Relaxed structures: Ti2Sn2S5Se3

A uniaxial stress strained Ti2Sn2S5Se3 along [100]. Positive strain is tensile. Indices refer to the conventional cell of the ordered crystal (Pm). The atoms and the rest of the lattice relaxed, so that the only stress is the imposed one.

Ti2Sn2S5Se3 (Pm), -0.8% uniaxial strain along [100], relaxed in r2SCAN+D3(BJ) (VASP):
{"group": "Pm", "cell": {"a": 6.309, "b": 3.588, "c": 11.89, "beta": 90.87}, "sites": [["S", "1a", 0.3171, 0, 0.8748], ["S", "1a", 0.3193, 0, 0.3816], ["S", "1b", 0.1472, 0.5, 0.1116], ["S", "1b", 0.1581, 0.5, 0.6206], ["S", "1b", 0.8392, 0.5, 0.8803], ["Se", "1a", 0.6753, 0, 0.1282], ["Se", "1a", 0.6813, 0, 0.6343], ["Se", "1b", 0.8517, 0.5, 0.3731], ["Sn", "1b", 0.4917, 0.5, 0.9961], ["Sn", "1b", 0.5048, 0.5, 0.4978], ["Ti", "1a", 0.0003, 0, 0.9933], ["Ti", "1a", 0.014, 0, 0.5082]]}

Ti2Sn2S5Se3 (Pm), -0.8% uniaxial strain along [100], relaxed in rev-vdW-DF2 (VASP):
{"group": "Pm", "cell": {"a": 6.399, "b": 3.58, "c": 11.64, "beta": 90.46}, "sites": [["S", "1a", 0.3088, 0, 0.3753], ["S", "1a", 0.3128, 0, 0.8714], ["S", "1b", 0.1443, 0.5, 0.1154], ["S", "1b", 0.1563, 0.5, 0.6247], ["S", "1b", 0.8401, 0.5, 0.8783], ["Se", "1a", 0.6832, 0, 0.1337], ["Se", "1a", 0.6877, 0, 0.6368], ["Se", "1b", 0.8525, 0.5, 0.3695], ["Sn", "1b", 0.4903, 0.5, 0.9979], ["Sn", "1b", 0.5027, 0.5, 0.4957], ["Ti", "1a", 0.0026, 0, 0.9925], ["Ti", "1a", 0.0188, 0, 0.5087]]}

Ti2Sn2S5Se3 (Pm), -1.6% uniaxial strain along [100], relaxed in r2SCAN+D3(BJ) (VASP):
{"group": "Pm", "cell": {"a": 6.258, "b": 3.597, "c": 11.924, "beta": 91.05}, "sites": [["S", "1a", 0.3165, 0, 0.8748], ["S", "1a", 0.3197, 0, 0.3817], ["S", "1b", 0.1474, 0.5, 0.1117], ["S", "1b", 0.1583, 0.5, 0.6204], ["S", "1b", 0.839, 0.5, 0.8801], ["Se", "1a", 0.6751, 0, 0.1283], ["Se", "1a", 0.6816, 0, 0.6345], ["Se", "1b", 0.8517, 0.5, 0.373], ["Sn", "1b", 0.4921, 0.5, 0.9958], ["Sn", "1b", 0.505, 0.5, 0.4981], ["Ti", "1a", 0.0138, 0, 0.5079], ["Ti", "1a", 0.9998, 0, 0.9937]]}

Ti2Sn2S5Se3 (Pm), -1.6% uniaxial strain along [100], relaxed in rev-vdW-DF2 (VASP):
{"group": "Pm", "cell": {"a": 6.347, "b": 3.586, "c": 11.683, "beta": 90.69}, "sites": [["S", "1a", 0.3083, 0, 0.3756], ["S", "1a", 0.3121, 0, 0.8712], ["S", "1b", 0.145, 0.5, 0.1153], ["S", "1b", 0.1568, 0.5, 0.6247], ["S", "1b", 0.8401, 0.5, 0.878], ["Se", "1a", 0.6828, 0, 0.1335], ["Se", "1a", 0.6877, 0, 0.637], ["Se", "1b", 0.8524, 0.5, 0.3695], ["Sn", "1b", 0.4911, 0.5, 0.9971], ["Sn", "1b", 0.503, 0.5, 0.4959], ["Ti", "1a", 0.0023, 0, 0.993], ["Ti", "1a", 0.0186, 0, 0.5091]]}

Ti2Sn2S5Se3 (Pm), -2.4% uniaxial strain along [100], relaxed in r2SCAN+D3(BJ) (VASP):
{"group": "Pm", "cell": {"a": 6.207, "b": 3.605, "c": 11.956, "beta": 91.27}, "sites": [["S", "1a", 0.3159, 0, 0.8748], ["S", "1a", 0.3197, 0, 0.3817], ["S", "1b", 0.1479, 0.5, 0.1118], ["S", "1b", 0.1586, 0.5, 0.6202], ["S", "1b", 0.8389, 0.5, 0.8799], ["Se", "1a", 0.6753, 0, 0.1284], ["Se", "1a", 0.6819, 0, 0.6346], ["Se", "1b", 0.8515, 0.5, 0.3729], ["Sn", "1b", 0.4926, 0.5, 0.9955], ["Sn", "1b", 0.505, 0.5, 0.4983], ["Ti", "1a", 0.0133, 0, 0.5077], ["Ti", "1a", 0.9995, 0, 0.9942]]}

Ti2Sn2S5Se3 (Pm), -2.4% uniaxial strain along [100], relaxed in rev-vdW-DF2 (VASP):
{"group": "Pm", "cell": {"a": 6.295, "b": 3.593, "c": 11.723, "beta": 90.88}, "sites": [["S", "1a", 0.308, 0, 0.3758], ["S", "1a", 0.3116, 0, 0.8712], ["S", "1b", 0.1455, 0.5, 0.1152], ["S", "1b", 0.1572, 0.5, 0.6247], ["S", "1b", 0.8403, 0.5, 0.8778], ["Se", "1a", 0.6823, 0, 0.1334], ["Se", "1a", 0.6875, 0, 0.6372], ["Se", "1b", 0.8525, 0.5, 0.3695], ["Sn", "1b", 0.4917, 0.5, 0.9965], ["Sn", "1b", 0.5033, 0.5, 0.4959], ["Ti", "1a", 0.0019, 0, 0.9935], ["Ti", "1a", 0.0183, 0, 0.5094]]}

Ti2Sn2S5Se3 (Pm), -2.4% uniaxial strain along [100], other dimensions held, relaxed in r2SCAN+D3(BJ) (VASP):
{"group": "Pm", "cell": {"a": 6.207, "b": 3.581, "c": 11.853, "beta": 90.69}, "sites": [["S", "1a", 0.3172, 0, 0.8735], ["S", "1a", 0.3207, 0, 0.3802], ["S", "1b", 0.147, 0.5, 0.1132], ["S", "1b", 0.1571, 0.5, 0.6217], ["S", "1b", 0.8414, 0.5, 0.8788], ["Se", "1a", 0.6731, 0, 0.1296], ["Se", "1a", 0.6799, 0, 0.6358], ["Se", "1b", 0.8532, 0.5, 0.3716], ["Sn", "1b", 0.493, 0.5, 0.9948], ["Sn", "1b", 0.5047, 0.5, 0.498], ["Ti", "1a", 0.0131, 0, 0.5079], ["Ti", "1a", 0.9995, 0, 0.9949]]}

Ti2Sn2S5Se3 (Pm), -2.4% uniaxial strain along [100], other dimensions held, relaxed in rev-vdW-DF2 (VASP):
{"group": "Pm", "cell": {"a": 6.295, "b": 3.573, "c": 11.609, "beta": 90.34}, "sites": [["S", "1a", 0.3094, 0, 0.374], ["S", "1a", 0.3129, 0, 0.8699], ["S", "1b", 0.1449, 0.5, 0.1169], ["S", "1b", 0.1554, 0.5, 0.626], ["S", "1b", 0.8427, 0.5, 0.8768], ["Se", "1a", 0.6806, 0, 0.1348], ["Se", "1a", 0.6858, 0, 0.6383], ["Se", "1b", 0.8537, 0.5, 0.3682], ["Sn", "1b", 0.4922, 0.5, 0.9959], ["Sn", "1b", 0.5025, 0.5, 0.4958], ["Ti", "1a", 0.002, 0, 0.9943], ["Ti", "1a", 0.018, 0, 0.5091]]}
